Relaxed structures: BaMo3Te3

In BaMo3Te3, a fraction x of the Ba atoms was replaced by K. Every composition used one cell of 14 atoms with 2 of these sites, and the atoms and the lattice relaxed.

BaMo3Te3 (P63/m), relaxed in PBEsol (our DFT code):
{"group": "P6_3/m", "cell": {"a": 9.426, "c": 4.559}, "sites": [["Ba", "2c", "1/3", "2/3", 0.25], ["Mo", "6h", 0.033, 0.1761, 0.25], ["Te", "6h", 0.0669, 0.3753, 0.75]]}

BaMo3Te3 (P63/m), relaxed in r2SCAN+SOC (our DFT code):
{"group": "P6_3/m", "cell": {"a": 9.657, "c": 4.599}, "sites": [["Ba", "2c", "1/3", "2/3", 0.25], ["Mo", "6h", 0.0323, 0.1713, 0.25], ["Te", "6h", 0.0672, 0.372, 0.75]]}

BaMo3Te3 (P63/m), relaxed in r2SCAN-L (VASP):
{"group": "P6_3/m", "cell": {"a": 9.633, "c": 4.615}, "sites": [["Ba", "2c", "1/3", "2/3", 0.25], ["Mo", "6h", 0.033, 0.1728, 0.25], ["Te", "6h", 0.0682, 0.374, 0.75]]}

BaMo3Te3 (P63/m), relaxed in HSE06 (our DFT code):
{"group": "P6_3/m", "cell": {"a": 9.595, "c": 4.58}, "sites": [["Ba", "2c", "1/3", "2/3", 0.25], ["Mo", "6h", 0.0318, 0.1708, 0.25], ["Te", "6h", 0.066, 0.3712, 0.75]]}

BaMo3Te3 (P63/m), relaxed in optB88-vdW (CP2K):
{"group": "P6_3/m", "cell": {"a": 9.739, "c": 4.618}, "sites": [["Ba", "2c", "1/3", "2/3", 0.25], ["Mo", "6h", 0.0307, 0.1699, 0.25], ["Te", "6h", 0.065, 0.3759, 0.75]]}

KBaMo6Te6 (P-6), relaxed in r2SCAN+SOC (our DFT code):
{"group": "P-6", "cell": {"a": 9.709, "c": 4.596}, "sites": [["Ba", "1d", "1/3", "2/3", 0.5], ["K", "1a", 0, 0, 0], ["Mo", "3j", 0.4976, 0.1947, 0], ["Mo", "3k", 0.5277, 0.3643, 0.5], ["Te", "3j", 0.0353, 0.6362, 0], ["Te", "3k", 0.3003, 0.031, 0.5]]}

KBaMo6Te6 (P-6), relaxed in r2SCAN-L (VASP):
{"group": "P-6", "cell": {"a": 9.685, "c": 4.61}, "sites": [["Ba", "1d", "1/3", "2/3", 0.5], ["K", "1a", 0, 0, 0], ["Mo", "3j", 0.4961, 0.1938, 0], ["Mo", "3k", 0.5268, 0.3649, 0.5], ["Te", "3j", 0.0373, 0.637, 0], ["Te", "3k", 0.2984, 0.0301, 0.5]]}

KBaMo6Te6 (P-6), relaxed in optB88-vdW (CP2K):
{"group": "P-6", "cell": {"a": 9.728, "c": 4.618}, "sites": [["Ba", "1d", "1/3", "2/3", 0.5], ["K", "1a", 0, 0, 0], ["Mo", "3j", 0.4974, 0.1936, 0], ["Mo", "3k", 0.5271, 0.3641, 0.5], ["Te", "3j", 0.0407, 0.6442, 0], ["Te", "3k", 0.2935, 0.0252, 0.5]]}

KMo3Te3 (P63/m), relaxed in r2SCAN (our DFT code) (doubtful: two programs disagree under PBEsol):
{"group": "P6_3/m", "cell": {"a": 9.808, "c": 4.601}, "sites": [["K", "2c", "1/3", "2/3", 0.25], ["Mo", "6h", 0.0294, 0.1678, 0.25], ["Te", "6h", 0.0619, 0.3595, 0.75]]}

KMo3Te3 (P63/m), relaxed in PBEsol (our DFT code) (doubtful: two programs disagree under PBEsol):
{"group": "P6_3/m", "cell": {"a": 9.605, "c": 4.568}, "sites": [["K", "2c", "1/3", "2/3", 0.25], ["Mo", "6h", 0.0292, 0.1711, 0.25], ["Te", "6h", 0.0605, 0.3626, 0.75]]}

KMo3Te3 (P63/m), relaxed in r2SCAN+SOC (our DFT code):
{"group": "P6_3/m", "cell": {"a": 9.807, "c": 4.602}, "sites": [["K", "2c", "1/3", "2/3", 0.25], ["Mo", "6h", 0.0295, 0.1679, 0.25], ["Te", "6h", 0.0622, 0.3597, 0.75]]}

KMo3Te3 (P63/m), relaxed in r2SCAN-L (VASP):
{"group": "P6_3/m", "cell": {"a": 9.777, "c": 4.615}, "sites": [["K", "2c", "1/3", "2/3", 0.25], ["Mo", "6h", 0.0302, 0.1695, 0.25], ["Te", "6h", 0.0635, 0.362, 0.75]]}

KMo3Te3 (P63/m), relaxed in HSE06 (our DFT code):
{"group": "P6_3/m", "cell": {"a": 9.832, "c": 4.581}, "sites": [["K", "2c", "1/3", "2/3", 0.25], ["Mo", "6h", 0.0282, 0.1658, 0.25], ["Te", "6h", 0.0594, 0.3551, 0.75]]}
